Relaxed structures: In2Ga3As5

In In2Ga3As5, one In atom in 6 (site 1 of 2) was replaced by Si, Cd or Pb. All runs used one cell of 30 atoms, in which the atoms and the lattice relaxed.

In2Ga3As5 (Cm), relaxed in PBEsol:
{"group": "Cm", "cell": {"a": 7.14, "b": 4.126, "c": 17.072, "beta": 98.01}, "sites": [["As", "2a", 0.0484, 0.5, 0.6454], ["As", "2a", 0.1521, 0, 0.4556], ["As", "2a", 0.247, 0.5, 0.2409], ["As", "2a", 0.35, 0, 0.0502], ["As", "2a", 0.4536, 0.5, 0.8602], ["Ga", "2a", 0.0015, 0, 0.0048], ["Ga", "2a", 0.1999, 0, 0.6002], ["Ga", "2a", 0.3984, 0, 0.1954], ["In", "2a", 0.1003, 0.5, 0.8009], ["In", "2a", 0.2987, 0.5, 0.3963]]}

Si substituting for In (site 1 of 2) in In2Ga3As5 (Cm), 1 in 6, relaxed in PBEsol:
30
Lattice="-6.1999 3.5795 -0.0035 6.1986 3.5773 0.0017 2.0594 -1.189 -16.6237" pbc="T T T"
As 4.272 2.304 -14.208
As -0.005 2.558 -14.208
As 1.913 5.882 -14.208
In -2.072 1.196 -13.3
In 2.061 1.196 -13.298
Si -0.008 4.775 -13.347
As -0.003 4.772 -10.916
As -2.069 1.197 -10.707
As 2.061 1.192 -10.706
Ga -2.066 3.588 -10.045
Ga 2.061 3.581 -10.042
Ga 6.191 3.571 -10.041
As 6.192 3.548 -7.603
As -2.045 3.599 -7.606
As 2.045 3.59 -7.603
In -4.118 2.398 -6.624
In -0.002 2.367 -6.623
In 4.113 2.396 -6.591
As -4.128 2.39 -3.998
As -0.001 2.379 -3.997
As 4.125 2.389 -3.957
Ga -2.068 1.207 -3.252
Ga 2.053 1.187 -3.251
Ga 0.008 4.766 -3.27
As -2.068 1.228 -0.779
As 2.035 1.176 -0.777
As 0.024 4.757 -0.792
Ga -2.068 3.635 -0.076
Ga 2.107 3.554 -0.077
Ga 6.149 3.55 -0.073

Cd substituting for In (site 1 of 2) in In2Ga3As5 (Cm), 1 in 6, relaxed in PBEsol:
30
Lattice="-6.1711 3.5629 0.0343 6.1783 3.5753 -0.0172 2.1276 -1.2284 -16.8633" pbc="T T T"
As 4.192 2.341 -14.503
As 0.048 2.398 -14.487
As 2.071 5.902 -14.487
In -1.997 1.158 -13.528
In 2.115 1.154 -13.545
Cd 0.06 4.727 -13.417
As -2.022 1.17 -10.881
As 2.092 1.171 -10.898
As 0.033 4.743 -10.838
Ga -2.008 3.549 -10.109
Ga 6.217 3.543 -10.143
Ga 2.093 3.553 -10.138
As 0.021 0 -7.675
As -2.044 3.549 -7.658
As 2.09 3.555 -7.683
In 0.033 2.373 -6.676
In 4.155 2.363 -6.696
In 2.085 5.927 -6.676
As 4.138 2.373 -4.068
As 0.02 2.372 -4.048
As 2.079 5.939 -4.048
Ga 2.083 1.179 -3.302
Ga 0.028 4.745 -3.277
Ga 4.144 4.749 -3.302
As 2.082 1.184 -0.85
As 4.139 4.747 -0.85
As 0.016 4.752 -0.824
Ga 2.08 3.561 -0.071
Ga -2.034 3.542 -0.048
Ga -6.139 3.557 -0.031

Pb substituting for In (site 1 of 2) in In2Ga3As5 (Cm), 1 in 6, relaxed in PBEsol:
30
Lattice="-6.2369 3.6009 -0.0013 6.2357 3.5988 0.0006 2.0764 -1.1988 -16.8817" pbc="T T T"
As -0.003 2.32 -14.567
As -4.09 2.443 -14.568
As 4.087 2.439 -14.569
In 2.077 1.202 -13.491
Pb -0.003 4.801 -13.514
In 4.154 4.799 -13.491
As 2.078 1.2 -10.867
As 4.156 4.799 -10.867
As -0.003 4.801 -10.758
Ga -0.001 0.025 -10.108
Ga -2.101 3.588 -10.109
Ga 2.096 3.589 -10.108
As 0 0.006 -7.666
As -2.084 3.597 -7.667
As 2.075 3.601 -7.665
In -0.003 2.404 -6.687
In 4.157 2.4 -6.697
In 2.073 6 -6.687
As 0.001 2.401 -4.056
As 4.159 2.398 -4.068
As 2.078 5.998 -4.056
Ga 2.082 1.201 -3.323
Ga -0.004 4.801 -3.319
Ga 4.157 4.795 -3.323
As 2.083 1.202 -0.853
As -0.006 4.803 -0.85
As 4.157 4.794 -0.853
Ga 0.001 0.002 -0.151
Ga -2.08 3.598 -0.152
Ga 2.076 3.601 -0.155
